Relaxed structures: MgAg2GeO4

In MgAg2GeO4, every Ag atom was replaced by Cu or Au. Each began in the structure of MgAg2GeO4, and the atoms and the lattice relaxed within its symmetry.

MgCu2GeO4 (I-4), unstable to distortion according to a learned potential, relaxed in HISS:
{"group": "I-4", "cell": {"a": 4.612, "c": 8.888}, "sites": [["Cu", "2a", 0, 0, 0], ["Cu", "2d", 0, 0.5, 0.75], ["Ge", "2c", 0, 0.5, 0.25], ["Mg", "2b", 0, 0, 0.5], ["O", "8g", 0.2001, 0.2692, 0.3659]]}

MgAu2GeO4 (I-4), unstable to distortion according to a learned potential, relaxed in PBEsol:
{"group": "I-4", "cell": {"a": 5.0, "c": 8.831}, "sites": [["Au", "2a", 0, 0, 0], ["Au", "2d", 0, 0.5, 0.75], ["Ge", "2c", 0, 0.5, 0.25], ["Mg", "2b", 0, 0, 0.5], ["O", "8g", 0.1646, 0.2644, 0.3666]]}

MgAu2GeO4 (I-4), unstable to distortion according to a learned potential, relaxed in HISS:
{"group": "I-4", "cell": {"a": 5.024, "c": 8.764}, "sites": [["Au", "2a", 0, 0, 0], ["Au", "2d", 0, 0.5, 0.75], ["Ge", "2c", 0, 0.5, 0.25], ["Mg", "2b", 0, 0, 0.5], ["O", "8g", 0.1573, 0.2665, 0.3661]]}

MgAu2GeO4 (I-4), held on the lattice of MgAg2GeO4, relaxed in r2SCAN:
{"group": "I-4", "cell": {"a": 5.055, "c": 8.596}, "sites": [["Au", "2a", 0, 0, 0], ["Au", "2d", 0, 0.5, 0.75], ["Ge", "2c", 0, 0.5, 0.25], ["Mg", "2b", 0, 0, 0.5], ["O", "8g", 0.1585, 0.2651, 0.3674]]}

MgAu2GeO4 (I-4), held on the lattice of MgAg2GeO4, relaxed in PBEsol:
{"group": "I-4", "cell": {"a": 4.994, "c": 8.732}, "sites": [["Au", "2a", 0, 0, 0], ["Au", "2d", 0, 0.5, 0.75], ["Ge", "2c", 0, 0.5, 0.25], ["Mg", "2b", 0, 0, 0.5], ["O", "8g", 0.1653, 0.2643, 0.367]]}

MgAu2GeO4 (I-4), held on the lattice of MgAg2GeO4, relaxed in HISS:
{"group": "I-4", "cell": {"a": 5.035, "c": 8.633}, "sites": [["Au", "2a", 0, 0, 0], ["Au", "2d", 0, 0.5, 0.75], ["Ge", "2c", 0, 0.5, 0.25], ["Mg", "2b", 0, 0, 0.5], ["O", "8g", 0.158, 0.2667, 0.3666]]}
